Relaxed structures: NaSmSe2

Films of NaSmSe2 with (11-20) faces were cut to different thicknesses. Each has the bulk's composition, and bare surfaces. The in-plane lattice was held at the bulk's, and all atoms relaxed.

The (11-20) surface of NaSmSe2 (R-3m), 4.2 Å film, spin-polarized, relaxed in PBEsol:
8
Lattice="7.2167 -0.0003 0 -2.4495 6.8585 0 0 0 15.1022" pbc="T T F"
Se 1.359 1.684 6.43
Se 3.408 5.174 6.43
Sm 3.608 0 6.813
Na -1.225 3.429 6.805
Na 0 0 8.297
Sm 2.384 3.429 8.289
Se 4.633 1.745 8.672
Se 0.134 5.114 8.672

The (11-20) surface of NaSmSe2 (R-3m), 6.3 Å film, spin-polarized, relaxed in PBEsol:
12
Lattice="7.2167 -0.0003 0 -2.4495 6.8585 0 0 0 17.2044" pbc="T T F"
Se 1.394 1.737 6.492
Se 3.373 5.121 6.492
Sm 3.608 0 6.646
Na -1.225 3.429 6.68
Na 0 0 8.602
Se 4.748 1.682 8.602
Sm 2.384 3.429 8.602
Se 0.019 5.176 8.602
Na -1.225 3.429 10.524
Sm 3.608 0 10.559
Se 1.394 1.737 10.713
Se 3.373 5.121 10.713

The (11-20) surface of NaSmSe2 (R-3m), 8.4 Å film, spin-polarized, relaxed in PBEsol:
16
Lattice="7.2167 -0.0003 0 -2.4495 6.8585 0 0 0 19.3066" pbc="T T F"
Se 1.39 1.719 6.444
Se 3.377 5.139 6.444
Sm 3.608 0 6.702
Na -1.225 3.429 6.755
Na 0 0 8.467
Sm 2.384 3.429 8.481
Se 4.709 1.674 8.639
Se 0.058 5.184 8.639
Se 1.283 1.755 10.667
Se 3.484 5.103 10.667
Sm 3.608 0 10.826
Na -1.225 3.429 10.84
Na 0 0 12.552
Sm 2.384 3.429 12.604
Se 4.602 1.71 12.862
Se 0.166 5.149 12.862
